Orthorhombic Ta2TiCN2 from first principles

This crystal was derived from Ta2VCN2 (Ama2; itself made from TaN by substitution) by replacing V by Ti.

How was it computed?
The geometry is from r2SCAN (500 eV cutoff) under symmetry constraints. Values from the hybrid HSE06 follow a separate relaxation.

Computing times, on virtual CPUs of a shared AMD EPYC server
Method | k-points | One run
r2SCAN | 6×8×8 | 2 min on 1 CPU
r2SCAN+rVV10 | 6×8×8 | 2.2 min on 2 CPUs
HSE06 | 6×8×8 | 83 s on 8 CPUs
HISS+SOC | 6×8×8 | 7.8 min on 16 CPUs
PBEsol+DMFT (w2dynamics) | 8×8×6 | not given
One run is the wall time to compute the 12-atom cell from scratch, at fixed geometry with those k-points, plus any analysis of its bands, orbitals and charges, which differs between methods. DMFT's k-points and times are for primitive cells, which can have fewer atoms, and one run covers its bands and all the iterations of its loop.

The formation energy's elemental references include diamond-cubic C. The resistivity is only the part that phonons cause in a perfect, ordered crystal, by the Boltzmann equation with harmonic phonons and no thermal expansion. In tests, half of 74 compounds measured 1.1 to 2 times r2SCAN's value, or 1.2 to 2.1 times PBEsol's, in part from their defects. A quarter measured more, carbides often several times as much, and a few about a third less than was computed. Spin-orbit coupling is left out, and can matter with Ta: in tests with Ta, W, Re, Ir and Pt, leaving it out put the resistivity 4 to 36% low. With a mean free path under about 3 nm a real metal's resistivity begins to saturate. That is left out, and may be why PBEsol puts titanium's and vanadium's about 25% high. Vanadium's is 60% high in r2SCAN, which makes its coupling too strong. The mean over directions is the inverse of the mean conductivity, and is near a polycrystal's value. HSE06 tends to make a metal's bands too wide and its moments too large, so a GGA is often nearer to measurement.

What does the calculation predict?
Property | Method and value
Formation energy (eV/atom) | r2SCAN gives −1.058, HSE06 gives −0.993
Volume per atom (Å³) | r2SCAN gives 11.29, HSE06 gives 11.16
Resistivity from phonons at 300 K (mean over directions), in μΩ cm | r2SCAN gives 99.3

It has no band gap in r2SCAN, and the states at the Fermi level are mainly Ta d and Ti d. It has none in HSE06 or HISS+SOC either. Dynamical mean-field theory (PBEsol+DMFT in w2dynamics; U = 4.6 eV and J = 0.57 eV on Ti d; a static U of 6 eV on N p) describes the paramagnet at 600 K. Such results depend on U and J, and some true Mott insulators stay metals. The paramagnet is a Fermi liquid. It has a mass enhancement of 1.0 and no large unscreened d moment.

What is known of its stability?
At 0 K, r2SCAN finds no imaginary vibration in a supercell of 96 atoms.

Where are the atoms?
Orthorhombic, Ama2 (No. 40), with a = 5.798 Å, b = 9.193 Å, c = 5.086 Å
C 4a (0, 0, 0.601)
N 8c (0.500, 0.199, 0.194)
Ti 4b (1/4, 0.166, 0.499)
Ta 4a (0, 0, 0.013), 4b (3/4, 0.167, 0.499)